Relaxed structures: Ga2Al3N4P

In Ga2Al3N4P, one N atom in 12 (site 3 of 4) was replaced by C or As. All runs used one cell of 30 atoms, in which the atoms and the lattice relaxed.

Ga2Al3N4P (R3m), relaxed in r2SCAN:
{"group": "R3m", "cell": {"a": 3.252, "c": 40.682}, "sites": [["Al", "3a", 0, 0, 0.6048], ["Al", "3a", 0, 0, 0.7899], ["Al", "3a", 0, 0, 0.999], ["Ga", "3a", 0, 0, 0.2092], ["Ga", "3a", 0, 0, 0.3946], ["N", "3a", 0, 0, 0.3465], ["N", "3a", 0, 0, 0.5584], ["N", "3a", 0, 0, 0.7438], ["N", "3a", 0, 0, 0.9525], ["P", "3a", 0, 0, 0.1519]]}

Ga2Al3N4P (started in R3m), relaxed in PBEsol (doubtful: it relaxed to a cell whose proportions differ from the given one's by over 8%):
{"group": "Cm", "cell": {"a": 5.612, "b": 3.24, "c": 13.745, "beta": 97.84}, "sites": [["Al", "2a", 0.1048, 0.5, 0.8147], ["Al", "2a", 0.2895, 0.5, 0.3679], ["Al", "2a", 0.4989, 0.5, 0.9968], ["Ga", "2a", 0.2094, 0, 0.6288], ["Ga", "2a", 0.3943, 0, 0.1827], ["N", "2a", 0.0583, 0.5, 0.6755], ["N", "2a", 0.2435, 0.5, 0.2302], ["N", "2a", 0.3464, 0, 0.0391], ["N", "2a", 0.4524, 0.5, 0.8573], ["P", "2a", 0.1526, 0, 0.4571]]}

Ga2Al3N4P (R3m), relaxed in r2SCAN+D4+SOC:
{"group": "R3m", "cell": {"a": 3.24, "c": 40.574}, "sites": [["Al", "3a", 0, 0, 0.001], ["Al", "3a", 0, 0, 0.2102], ["Al", "3a", 0, 0, 0.3953], ["Ga", "3a", 0, 0, 0.6054], ["Ga", "3a", 0, 0, 0.7908], ["N", "3a", 0, 0, 0.0475], ["N", "3a", 0, 0, 0.2563], ["N", "3a", 0, 0, 0.4416], ["N", "3a", 0, 0, 0.6535], ["P", "3a", 0, 0, 0.848]]}

C substituting for N (site 3 of 4) in Ga2Al3N4P (R3m), 1 in 12, relaxed in r2SCAN:
30
Lattice="-4.8534 -2.8021 0.0001 4.8534 -2.8021 0 1.6177 0.934 13.7443" pbc="T T T"
Al -1.617 -2.807 0.058
Al 1.614 -2.799 0.058
Al 0.003 0.002 0.058
N -1.617 -2.818 1.929
N 1.604 -2.794 1.929
N 0.013 0.007 1.929
Al -1.618 -0.934 2.548
Al 0 -3.736 2.555
Al 1.618 -0.934 2.555
N 0 -3.736 4.451
C -1.618 -0.934 4.488
N 1.618 -0.934 4.451
Ga -3.227 -1.863 5.03
Ga -0.008 -1.863 5.029
Ga 3.236 -1.878 5.029
P -3.248 -1.875 7.482
P 0.013 -1.876 7.482
P 3.235 -1.853 7.482
Al -1.618 -2.792 8.723
Al 1.626 -2.807 8.723
Al -0.009 -0.005 8.721
N -1.618 -2.798 10.593
N 1.621 -2.804 10.593
N -0.004 -0.002 10.59
Ga 0 -3.737 11.258
Ga -1.617 -0.933 11.266
Ga 1.617 -0.933 11.258
N 0 -3.739 13.195
N -1.615 -0.933 13.2
N 1.615 -0.933 13.195

C substituting for N (site 3 of 4) in Ga2Al3N4P (R3m), 1 in 12, relaxed in PBEsol (doubtful: it relaxed to a cell whose proportions differ from the given one's by over 8%):
30
Lattice="-4.8482 -2.7991 0.0001 4.8482 -2.7992 0 1.6159 0.9329 13.7603" pbc="T T T"
Al -1.616 -2.804 0.057
Al 1.612 -2.796 0.057
Al 0.003 0.002 0.057
N -1.616 -2.814 1.935
N 1.603 -2.791 1.935
N 0.012 0.007 1.935
Al 0 -3.732 2.556
Al -1.616 -0.933 2.551
Al 1.616 -0.933 2.556
N 0 -3.732 4.459
C -1.616 -0.933 4.498
N 1.616 -0.933 4.459
Ga -3.225 -1.862 5.033
Ga -0.007 -1.862 5.032
Ga 3.232 -1.874 5.032
P -3.246 -1.874 7.476
P 0.014 -1.875 7.476
P 3.231 -1.849 7.476
Al -1.616 -2.787 8.736
Al 1.626 -2.805 8.736
Al -0.01 -0.006 8.734
N -1.616 -2.795 10.612
N 1.62 -2.801 10.612
N -0.004 -0.002 10.609
Ga 0 -3.734 11.272
Ga -1.615 -0.932 11.281
Ga 1.615 -0.932 11.272
N 0 -3.735 13.211
N -1.614 -0.932 13.217
N 1.613 -0.932 13.211

C substituting for N (site 3 of 4) in Ga2Al3N4P (R3m), 1 in 12, relaxed in r2SCAN+D4+SOC:
30
Lattice="-4.8375 -2.7929 0.0001 4.8375 -2.793 0 1.6124 0.9309 13.704" pbc="T T T"
Al -1.612 -2.797 0.058
Al 1.609 -2.79 0.058
Al 0.003 0.002 0.058
N -1.612 -2.808 1.925
N 1.599 -2.785 1.925
N 0.013 0.007 1.925
Al 0 -3.724 2.548
Al -1.613 -0.931 2.541
Al 1.612 -0.931 2.548
N 0 -3.724 4.439
N 1.612 -0.931 4.439
C -1.613 -0.931 4.477
Ga -3.217 -1.858 5.017
Ga -0.008 -1.858 5.016
Ga 3.225 -1.871 5.016
P -3.238 -1.869 7.456
P 0.013 -1.87 7.456
P 3.224 -1.847 7.456
Al -1.613 -2.783 8.697
Al 1.621 -2.798 8.697
Al -0.009 -0.005 8.694
N -1.613 -2.789 10.562
N 1.616 -2.795 10.562
N -0.004 -0.002 10.559
Ga 0 -3.725 11.225
Ga -1.611 -0.93 11.233
Ga 1.611 -0.93 11.225
N 0 -3.727 13.156
N -1.61 -0.93 13.162
N 1.61 -0.93 13.156

As substituting for N (site 3 of 4) in Ga2Al3N4P (R3m), 1 in 12, relaxed in r2SCAN:
30
Lattice="-4.9739 -2.8717 0.0002 4.974 -2.8719 -0.0001 1.6575 0.9569 13.7246" pbc="T T T"
N -1.657 -2.905 1.875
N 1.63 -2.855 1.875
N 0.027 0.015 1.875
Al -1.658 -0.958 2.293
Al 0 -3.829 2.518
Al 1.658 -0.957 2.518
N 0 -3.83 4.446
N 1.658 -0.957 4.446
As -1.658 -0.957 4.604
Ga -3.591 -2.073 5.238
Ga 0.274 -2.073 5.238
Ga 3.315 -1.598 5.238
P -3.344 -1.93 7.563
P 0.029 -1.933 7.563
P 3.314 -1.88 7.563
Al -1.658 -2.856 8.69
Al 1.672 -2.88 8.689
Al -0.014 -0.008 8.682
N -1.658 -2.859 10.572
N 1.669 -2.878 10.572
N -0.011 -0.006 10.563
Ga 0 -3.834 11.183
Ga -1.654 -0.955 11.202
Ga 1.654 -0.955 11.183
N 0 -3.84 13.143
N 1.649 -0.952 13.143
N -1.649 -0.952 13.156
Al -3.295 -1.902 13.707
Al 0 -1.941 13.707
Al 3.294 -1.901 13.707

As substituting for N (site 3 of 4) in Ga2Al3N4P (R3m), 1 in 12, relaxed in PBEsol (doubtful: it relaxed to a cell whose proportions differ from the given one's by over 8%):
30
Lattice="-4.9586 -2.8628 0.0001 4.9587 -2.863 -0.0001 1.6525 0.9541 13.7727" pbc="T T T"
N -1.652 -2.896 1.882
N 1.625 -2.846 1.882
N 0.027 0.016 1.882
Al -1.653 -0.955 2.3
Al 0 -3.818 2.515
Al 1.652 -0.954 2.515
N 0 -3.818 4.446
N 1.652 -0.954 4.446
As -1.653 -0.954 4.629
Ga -3.593 -2.075 5.243
Ga 0.287 -2.075 5.243
Ga 3.305 -1.577 5.243
P -3.338 -1.927 7.569
P 0.034 -1.931 7.569
P 3.304 -1.868 7.569
Al 1.673 -2.875 8.741
Al -1.653 -2.84 8.741
Al -0.02 -0.012 8.733
N -1.653 -2.852 10.623
N 1.663 -2.868 10.623
N -0.01 -0.006 10.613
Ga 0 -3.822 11.233
Ga -1.649 -0.952 11.25
Ga 1.649 -0.952 11.233
N 0 -3.828 13.194
N -1.643 -0.949 13.205
N 1.643 -0.949 13.194
Al -3.286 -1.897 13.756
Al 0 -1.933 13.755
Al 3.285 -1.896 13.755

As substituting for N (site 3 of 4) in Ga2Al3N4P (R3m), 1 in 12, relaxed in r2SCAN+D4+SOC:
30
Lattice="-4.9568 -2.8618 0.0004 4.9569 -2.8621 -0.0002 1.6515 0.9535 13.6864" pbc="T T T"
N -1.651 -2.895 1.871
N 1.624 -2.845 1.871
N 0.027 0.015 1.871
Al -1.653 -0.954 2.287
Al 0 -3.816 2.511
Al 1.652 -0.954 2.51
N 0 -3.816 4.432
N 1.652 -0.954 4.432
As -1.652 -0.954 4.593
Ga -3.58 -2.067 5.224
Ga 0.276 -2.068 5.223
Ga 3.304 -1.59 5.223
P -3.332 -1.924 7.539
P 0.028 -1.927 7.538
P 3.303 -1.874 7.538
Al 1.666 -2.87 8.666
Al -1.653 -2.846 8.667
Al -0.015 -0.008 8.659
N 1.662 -2.868 10.544
N -1.653 -2.85 10.544
N -0.011 -0.006 10.535
Ga 0 -3.821 11.152
Ga -1.649 -0.952 11.171
Ga 1.648 -0.952 11.152
N -0.001 -3.827 13.108
N -1.644 -0.949 13.12
N 1.642 -0.949 13.107
Al -3.284 -1.896 13.669
Al 0 -1.934 13.669
Al 3.282 -1.895 13.669
